Relaxed structures: InGaTe2

A uniaxial stress strained InGaTe2 along [100]. Positive strain is tensile. The atoms and the rest of the lattice relaxed, so that the only stress is the imposed one.

InGaTe2 (I4/mcm), relaxed in TM (VASP):
{"group": "I4/mcm", "cell": {"a": 8.226, "c": 6.676}, "sites": [["Ga", "4b", 0, 0.5, 0.25], ["In", "4a", 0, 0, 0.25], ["Te", "8h", 0.1769, 0.3231, 0.5]]}

InGaTe2 (I4/mcm), +1% uniaxial strain along [100], relaxed in r2SCAN (VASP):
{"group": "Ibam", "cell": {"a": 8.505, "b": 8.622, "c": 6.775}, "sites": [["Ga", "4b", 0, 0.5, 0.25], ["In", "4a", 0, 0, 0.25], ["Te", "8j", 0.169, 0.3318, 0.5]]}

InGaTe2 (I4/mcm), +1% uniaxial strain along [100], relaxed in PBEsol (VASP):
{"group": "Ibam", "cell": {"a": 8.24, "b": 8.345, "c": 6.666}, "sites": [["Ga", "4b", 0, 0.5, 0.25], ["In", "4a", 0, 0, 0.25], ["Te", "8j", 0.1767, 0.3237, 0.5]]}

InGaTe2 (I4/mcm), +1% uniaxial strain along [100], relaxed in TM (VASP):
{"group": "Ibam", "cell": {"a": 8.194, "b": 8.304, "c": 6.666}, "sites": [["Ga", "4b", 0, 0.5, 0.25], ["In", "4a", 0, 0, 0.25], ["Te", "8j", 0.1768, 0.3235, 0.5]]}

InGaTe2 (I4/mcm), +2% uniaxial strain along [100], relaxed in r2SCAN (VASP):
{"group": "Ibam", "cell": {"a": 8.475, "b": 8.707, "c": 6.767}, "sites": [["Ga", "4b", 0, 0.5, 0.25], ["In", "4a", 0, 0, 0.25], ["Te", "8j", 0.169, 0.3326, 0.5]]}

InGaTe2 (I4/mcm), +2% uniaxial strain along [100], relaxed in PBEsol (VASP):
{"group": "Ibam", "cell": {"a": 8.217, "b": 8.428, "c": 6.654}, "sites": [["Ga", "4b", 0, 0.5, 0.25], ["In", "4a", 0, 0, 0.25], ["Te", "8j", 0.1765, 0.3243, 0.5]]}

InGaTe2 (I4/mcm), +2% uniaxial strain along [100], relaxed in TM (VASP):
{"group": "Ibam", "cell": {"a": 8.182, "b": 8.386, "c": 6.655}, "sites": [["Ga", "4b", 0, 0.5, 0.25], ["In", "4a", 0, 0, 0.25], ["Te", "8j", 0.1764, 0.3242, 0.5]]}

InGaTe2 (I4/mcm), +3% uniaxial strain along [100], relaxed in r2SCAN (VASP):
{"group": "Ibam", "cell": {"a": 8.446, "b": 8.792, "c": 6.759}, "sites": [["Ga", "4b", 0, 0.5, 0.25], ["In", "4a", 0, 0, 0.25], ["Te", "8j", 0.1691, 0.3334, 0.5]]}

InGaTe2 (I4/mcm), +3% uniaxial strain along [100], relaxed in PBEsol (VASP):
{"group": "Ibam", "cell": {"a": 8.195, "b": 8.51, "c": 6.643}, "sites": [["Ga", "4b", 0, 0.5, 0.25], ["In", "4a", 0, 0, 0.25], ["Te", "8j", 0.1763, 0.325, 0.5]]}

InGaTe2 (I4/mcm), +3% uniaxial strain along [100], relaxed in TM (VASP):
{"group": "Ibam", "cell": {"a": 8.162, "b": 8.469, "c": 6.649}, "sites": [["Ga", "4b", 0, 0.5, 0.25], ["In", "4a", 0, 0, 0.25], ["Te", "8j", 0.176, 0.3248, 0.5]]}

InGaTe2 (I4/mcm), +3% uniaxial strain along [100], other dimensions held, relaxed in r2SCAN (VASP):
{"group": "Ibam", "cell": {"a": 8.536, "b": 8.792, "c": 6.785}, "sites": [["Ga", "4b", 0, 0.5, 0.25], ["In", "4a", 0, 0, 0.25], ["Te", "8j", 0.1678, 0.3341, 0.5]]}

InGaTe2 (I4/mcm), +3% uniaxial strain along [100], other dimensions held, relaxed in PBEsol (VASP):
{"group": "Ibam", "cell": {"a": 8.262, "b": 8.51, "c": 6.679}, "sites": [["Ga", "4b", 0, 0.5, 0.25], ["In", "4a", 0, 0, 0.25], ["Te", "8j", 0.1753, 0.3259, 0.5]]}

InGaTe2 (I4/mcm), +3% uniaxial strain along [100], other dimensions held, relaxed in TM (VASP):
{"group": "Ibam", "cell": {"a": 8.222, "b": 8.469, "c": 6.677}, "sites": [["Ga", "4b", 0, 0.5, 0.25], ["In", "4a", 0, 0, 0.25], ["Te", "8j", 0.1751, 0.3256, 0.5]]}
